Tetragonal CuTlSeS from first principles

CuTlSeS was built from CuBSe2 (I-42d) by making a 2 + 2 superlattice of Se and S (001) planes, then replacing B by Tl.

We optimised the atoms and lattice with plane-wave r2SCAN in VASP, keeping the symmetry. We then ran WC (GPAW) on the result. For comparison we relaxed it with PBEsol (VASP) and the machine-learned potential PET-MAD-S 1.6.

Computing times, on virtual CPUs of a shared Intel Xeon server
Method | k-points | One run
r2SCAN (VASP) | 6×6×3 | not given
r2SCAN (GPAW) | 6×6×3 | 4.8 min on 8 CPUs
PBEsol (VASP) | 6×6×3 | not given
WC (GPAW) | 6×6×3 | 3.1 min on 4 CPUs
SCAN (GPAW) | 6×6×3 | 4.1 min on 8 CPUs
SCAN+rVV10 (VASP) | 6×6×3 | not given
HSE06 (VASP) | 3×3×2 | not given
PET-MAD-S 1.6 | n/a | under 1 s on 1 CPU
One run is the wall time to compute the 16-atom cell from scratch, at fixed geometry with those k-points, plus any analysis of its bands, orbitals and charges, which differs between methods.

The formation energy's elemental references include the S8 molecule. The density of states is a broadened average over interpolated bands, and can be 20% or more from the value at the Fermi level itself.

{"space_group": "P-4 (No. 81)", "abc_angstrom": [5.757, 5.757, 11.557], "angles": [90, 90, 90], "sites": [["Tl", "2g", 0.5, 0, 0.2577], ["Tl", "1c", 0.5, 0.5, 0], ["Tl", "1b", 0, 0, 0.5], ["Cu", "2g", 0, 0.5, 0.2726], ["Cu", "1a", 0, 0, 0], ["Cu", "1d", 0.5, 0.5, 0.5], ["S", "4h", 0.2922, 0.2531, 0.618], ["Se", "4h", 0.199, 0.2541, 0.1318]]}

At 0 K, PET-MAD-S 1.6 finds no imaginary vibration in a supercell of 64 atoms.

Property | Method and value
Formation energy (eV/atom) | r2SCAN gives −0.313, PBEsol gives −0.227, PET-MAD-S 1.6 gives −0.329
Volume per atom (Å³) | r2SCAN gives 23.94, PBEsol gives 23.42, PET-MAD-S 1.6 gives 23.82
Bulk modulus (GPa) | PET-MAD-S 1.6 gives 62
Density of states within 0.4 eV of E_F (states/eV per atom) | r2SCAN gives 0.16, PBEsol gives 0.19, WC gives 0.20

It has no band gap in r2SCAN.